Relaxed structures: BGaAlP3

Films of BGaAlP3 with (010) faces were cut to different thicknesses. Each has the bulk's composition, and bare surfaces. Indices refer to the conventional cell of the ordered crystal (Imm2). On the tetragonal axes of the simpler crystal in which Al and Ga aren't told apart, (010) is of the type {100}. The in-plane lattice was held at the bulk's, and all atoms relaxed.

The (010) surface of BGaAlP3 (Imm2), 3.6 Å film, relaxed in PBEsol (Quantum ESPRESSO):
12
Lattice="3.5831 0 0 0 15.8972 0 0 0 14.8011" pbc="T T F"
P 0 14.043 5.534
P 0 4.405 5.978
B 0 15.867 6.081
Ga 1.792 3.07 6.317
P 1.792 0.815 6.362
Al 1.792 13.466 6.822
Al 0 5.518 7.979
P 0 8.764 8.439
Ga 0 11.018 8.484
B 1.792 7.918 8.72
P 1.792 12.353 8.823
P 1.792 6.094 9.267

The (010) surface of BGaAlP3 (Imm2), 5.4 Å film, relaxed in PBEsol (Quantum ESPRESSO):
18
Lattice="3.5831 0 0 0 15.8972 0 0 0 16.6022" pbc="T T F"
P 0 4.044 6.165
P 0 8.878 6.318
P 0 14.928 6.441
Ga 1.792 2.771 6.771
Al 1.792 13.555 6.825
B 1.792 8.086 6.951
P 1.792 0.987 8.301
Al 0 5.108 8.301
P 1.792 6.702 8.301
Ga 0 10.186 8.301
P 1.792 11.722 8.301
B 0 15.766 8.301
B 1.792 8.086 9.652
Ga 1.792 2.771 9.831
Al 1.792 13.555 9.778
P 0 14.928 10.162
P 0 8.878 10.284
P 0 4.044 10.438

The (010) surface of BGaAlP3 (Imm2), 7.2 Å film, relaxed in PBEsol (Quantum ESPRESSO):
24
Lattice="3.5831 0 0 0 15.8972 0 0 0 18.4033" pbc="T T F"
P 0 4.141 6.281
P 0 8.637 6.375
P 0 15.059 6.398
Ga 1.792 2.898 6.932
Al 1.792 13.735 6.856
B 1.792 7.926 7.09
Ga 0 10.299 8.05
P 1.792 11.759 8.052
B 0 0.003 8.227
P 1.792 1.075 8.34
Al 0 5.194 8.383
P 1.792 6.709 8.581
P 0 14.658 9.822
Al 1.792 13.143 10.02
P 0 9.023 10.063
B 1.792 7.951 10.176
Ga 1.792 2.35 10.353
P 0 3.81 10.351
B 0 15.875 11.314
Al 0 5.786 11.547
Ga 0 10.847 11.471
P 1.792 0.688 12.028
P 1.792 7.11 12.006
P 1.792 12.089 12.123
